Tetragonal Hg4SSeTe2 from first principles

Hg4SSeTe2 was built from Cd4SSeTe2 (P4/mmm; itself made from CdS by substitution) by replacing Cd by Hg.

How was it computed?
VASP relaxed the cell in PBE, with PBE PAW potentials (S, Se, Te, Hg), a 450 eV cutoff, Gaussian smearing of 0.1 eV. A copy was also relaxed with the machine-learned potential SevenNet-l3i5.

Computing times, on virtual CPUs of a shared server
Method | k-points | One run
PBE (VASP) | 9×9×3 | 1.9 min on 1 CPU
r2SCAN+rVV10 (VASP) | 9×9×3 | 3.6 min on 2 CPUs
SevenNet-l3i5 | n/a | under 1 s on 1 CPU
One run is the wall time to compute the 8-atom cell from scratch, at fixed geometry with those k-points, plus any analysis of its bands, orbitals and charges, which differs between methods.

A machine-learned potential finds that this structure, once disturbed, distorts and gains at least 88 meV per atom. The density of states is a broadened average over interpolated bands, and can be 20% or more from the value at the Fermi level itself. The formation energy's elemental references include the S8 molecule.

Where are the atoms?
The crystal is tetragonal (P4/mmm). Its primitive cell in POSCAR format:
Hg4SSeTe2
1.0
4.2109 0 0
0 4.2109 0
0 0 11.8572
S Se Hg Te
1 1 4 2
Direct
0 0 0
0 0 0.5
0 0 0.759
0.5 0.5 0
0 0 0.241
0.5 0.5 0.5
0.5 0.5 0.2449
0.5 0.5 0.7551

What is known of its stability?
At 0 K, SevenNet-l3i5 finds it unstable, with imaginary vibration at the zone centre (down to 69i cm⁻¹). In PBE it is unstable against its elements.

What does the calculation predict?
Property | PBE | SevenNet-l3i5
Formation energy (eV/atom) | 0.030 | 0.008
Volume per atom (Å³) | 26.28 | 26.44
Bulk modulus (GPa) | n/a | 50
Density of states at E_F (states/eV per atom) | 0.57 | n/a

It has no band gap in PBE. In GPAW, PBE gives a formation energy of −0.015 eV/atom.